Relaxed structures: KNaIn2I4

One point defect at a time was put into KNaIn2I4: In-on-Na antisite; Ar interstitial. The perfect cell has 32 atoms. Its lattice was held, and the atoms relaxed.

KNaIn2I4 (P2/m), relaxed in PBEsol (VASP):
{"group": "P2/m", "cell": {"a": 8.307, "b": 4.787, "c": 8.366, "beta": 109.21}, "sites": [["I", "2m", 0.264, 0, 0.7614], ["I", "2n", 0.2596, 0.5, 0.2455], ["In", "1f", 0, 0.5, 0.5], ["In", "1g", 0.5, 0, 0.5], ["K", "1a", 0, 0, 0], ["Na", "1e", 0.5, 0.5, 0]]}

KNaIn2I4 (P2/m), relaxed in r2SCAN (VASP):
{"group": "P2/m", "cell": {"a": 8.43, "b": 4.851, "c": 8.534, "beta": 109.05}, "sites": [["I", "2m", 0.2662, 0, 0.766], ["I", "2n", 0.2593, 0.5, 0.2411], ["In", "1f", 0, 0.5, 0.5], ["In", "1g", 0.5, 0, 0.5], ["K", "1a", 0, 0, 0], ["Na", "1e", 0.5, 0.5, 0]]}

KNaIn2I4 (P2/m), relaxed in LDA (SIESTA):
{"group": "P2/m", "cell": {"a": 8.126, "b": 4.674, "c": 8.259, "beta": 108.99}, "sites": [["I", "2m", 0.2662, 0, 0.7664], ["I", "2n", 0.2586, 0.5, 0.2408], ["In", "1f", 0, 0.5, 0.5], ["In", "1g", 0.5, 0, 0.5], ["K", "1a", 0, 0, 0], ["Na", "1e", 0.5, 0.5, 0]]}

A neutral In-on-Na antisite in KNaIn2I4 (P2/m), 32-atom cell, relaxed in HSE06 (VASP):
{"group": "C2/m", "cell": {"a": 16.997, "b": 19.593, "c": 9.883, "beta": 125.08}, "sites": [["I", "4i", 0.2441, 0.5, 0.2441], ["I", "4i", 0.2495, 0.5, 0.7505], ["I", "8j", 0.001, 0.1314, 0.7556], ["I", "8j", 0.0016, 0.3771, 0.2321], ["I", "8j", 0.2401, 0.2498, 0.2419], ["In", "2a", 0, 0, 0], ["In", "2c", 0, 0, 0.5], ["In", "2d", 0, 0.5, 0.5], ["In", "4h", 0, 0.2522, 0.5], ["In", "8j", 0.2487, 0.3746, 0.4966], ["K", "8j", 0.2483, 0.3744, 0.999], ["Na", "2b", 0, 0.5, 0], ["Na", "4g", 0, 0.2528, 0]]}

A neutral In-on-Na antisite in KNaIn2I4 (P2/m), 32-atom cell, relaxed in PBEsol (VASP):
{"group": "C2/m", "cell": {"a": 16.613, "b": 19.147, "c": 9.658, "beta": 125.11}, "sites": [["I", "4i", 0.2446, 0.5, 0.2466], ["I", "4i", 0.2499, 0.5, 0.7483], ["I", "8j", 0.0003, 0.13, 0.2461], ["I", "8j", 0.0022, 0.3767, 0.2361], ["I", "8j", 0.2422, 0.2499, 0.2456], ["In", "2a", 0, 0, 0], ["In", "2c", 0, 0, 0.5], ["In", "2d", 0, 0.5, 0.5], ["In", "4h", 0, 0.2522, 0.5], ["In", "8j", 0.2492, 0.3748, 0.4978], ["K", "8j", 0.2487, 0.3746, 0.9991], ["Na", "2b", 0, 0.5, 0], ["Na", "4g", 0, 0.2517, 0]]}

A neutral In-on-Na antisite in KNaIn2I4 (P2/m), 32-atom cell, relaxed in r2SCAN (VASP):
{"group": "C2/m", "cell": {"a": 16.86, "b": 19.404, "c": 9.845, "beta": 124.98}, "sites": [["I", "4i", 0.2434, 0.5, 0.2425], ["I", "4i", 0.2496, 0.5, 0.7512], ["I", "8j", 0.0013, 0.1318, 0.7562], ["I", "8j", 0.0015, 0.3773, 0.231], ["I", "8j", 0.24, 0.2499, 0.2417], ["In", "2a", 0, 0, 0], ["In", "2c", 0, 0, 0.5], ["In", "2d", 0, 0.5, 0.5], ["In", "4h", 0, 0.253, 0.5], ["In", "8j", 0.2488, 0.3749, 0.4966], ["K", "8j", 0.2483, 0.3742, 0.9987], ["Na", "2b", 0, 0.5, 0], ["Na", "4g", 0, 0.2527, 0]]}

A neutral In-on-Na antisite in KNaIn2I4 (P2/m), 32-atom cell, relaxed in LDA (SIESTA):
{"group": "C2/m", "cell": {"a": 16.252, "b": 18.697, "c": 9.516, "beta": 124.85}, "sites": [["I", "4i", 0.2427, 0.5, 0.2408], ["I", "4i", 0.2499, 0.5, 0.7525], ["I", "8j", 0.0009, 0.3772, 0.2306], ["I", "8j", 0.0012, 0.1315, 0.7566], ["I", "8j", 0.2404, 0.2498, 0.242], ["In", "2a", 0, 0, 0], ["In", "2c", 0, 0, 0.5], ["In", "2d", 0, 0.5, 0.5], ["In", "4h", 0, 0.2547, 0.5], ["In", "8j", 0.2497, 0.3753, 0.4982], ["K", "8j", 0.2488, 0.3741, 0.9993], ["Na", "2b", 0, 0.5, 0], ["Na", "4g", 0, 0.2519, 0]]}

A neutral Ar interstitial in KNaIn2I4 (P2/m), 32-atom cell, relaxed in HSE06 (VASP):
33
Lattice="5.6847 0 8.0842 -8.4983 9.7964 0.0051 -8.4983 -9.7964 0.0051" pbc="T T T"
Na -12.563 2.303 0.028
Na -4.065 2.595 0.023
I -6.538 7.347 1.661
I -2.661 0.413 1.819
I -11.16 4.485 1.824
I -7.089 -2.449 1.86
I -6.821 -7.368 2.027
I -11.228 -4.86 1.963
I -11.228 -0.038 1.963
I -6.821 2.469 2.027
In -3.983 -2.449 3.079
In -9.791 -2.449 3.955
In -14.077 -0.106 3.988
In -9.741 2.442 4.032
In -1.243 2.456 4.027
In -5.579 5.004 3.982
In -5.585 -5.126 4.107
Ar -0.82 -2.449 4.103
In -5.585 0.228 4.107
I -4.21 -7.355 6.003
I -4.21 2.457 6.003
I -8.113 -4.885 6.147
I -8.113 -0.013 6.147
I -4.283 7.347 6.192
I 0.352 0.319 6.338
I -8.146 4.58 6.343
I -4.236 -2.449 6.354
Na 1.29 -2.449 7.398
K -2.665 -5.008 8.03
K -11.109 -0.015 8.036
K -2.665 0.11 8.03
K -2.61 4.913 8.031
Na -6.805 -2.449 8.057

A neutral Ar interstitial in KNaIn2I4 (P2/m), 32-atom cell, relaxed in PBEsol (VASP):
33
Lattice="5.5575 0 7.8982 -8.3065 9.5736 0.0038 -8.3065 -9.5736 0.0038" pbc="T T T"
Na -12.278 2.192 0.02
Na -3.971 2.595 0.016
I -6.43 7.18 1.636
I -2.578 0.416 1.759
I -10.885 4.371 1.762
I -6.978 -2.393 1.86
I -6.653 -7.201 1.999
I -10.996 -4.737 1.956
I -10.996 -0.05 1.956
I -6.653 2.414 1.999
In -3.884 -2.393 2.981
In -9.601 -2.393 3.939
In -9.507 2.354 3.947
In -1.2 2.433 3.943
In -5.479 4.907 3.916
In -5.479 9.454 3.916
In -5.407 -4.964 3.95
Ar -0.826 -2.393 4.036
In -5.407 0.178 3.95
I -4.116 -7.197 5.814
I -4.116 2.41 5.814
I -7.915 -4.728 5.942
I -7.915 -0.059 5.942
I -4.178 7.18 6.047
I -4.116 -2.393 6.193
I 0.329 0.344 6.18
I -7.978 4.443 6.184
Na 1.255 -2.393 7.351
K -10.829 0.01 7.813
K -2.522 4.777 7.809
K -2.626 -4.915 7.858
Na -6.648 -2.393 7.893
K -2.626 0.128 7.858

A neutral Ar interstitial in KNaIn2I4 (P2/m), 32-atom cell, relaxed in r2SCAN (VASP):
33
Lattice="5.6442 0 8.0667 -8.4298 9.7021 -0.0005 -8.4298 -9.7021 -0.0005" pbc="T T T"
Na -12.466 2.279 0.017
Na -4.037 2.572 0.017
I -6.511 7.277 1.617
I -2.586 0.417 1.787
I -11.016 4.434 1.787
I -7.096 -2.426 1.864
I -6.731 -7.302 2.014
I -11.162 -4.806 1.952
I -11.162 -0.045 1.952
I -6.731 2.451 2.014
In -3.983 -2.426 3.101
In -9.742 -2.426 3.958
In -9.655 2.42 4.004
In -1.225 2.431 4.005
In -5.573 5.003 3.987
In -5.573 9.55 3.987
In -5.506 -5.065 4.064
Ar -0.83 -2.426 4.053
In -5.506 0.214 4.064
I -4.187 -7.29 5.958
I -4.187 2.439 5.958
I -7.991 -4.819 6.115
I -7.991 -0.032 6.115
I -4.276 7.277 6.226
I -4.141 -2.426 6.342
I 0.325 0.299 6.334
I -8.105 4.552 6.333
Na 1.268 -2.426 7.54
K -2.661 -4.992 8.028
Na -6.727 -2.426 8.036
K -10.975 0.01 7.953
K -2.661 0.141 8.028
K -2.545 4.841 7.954
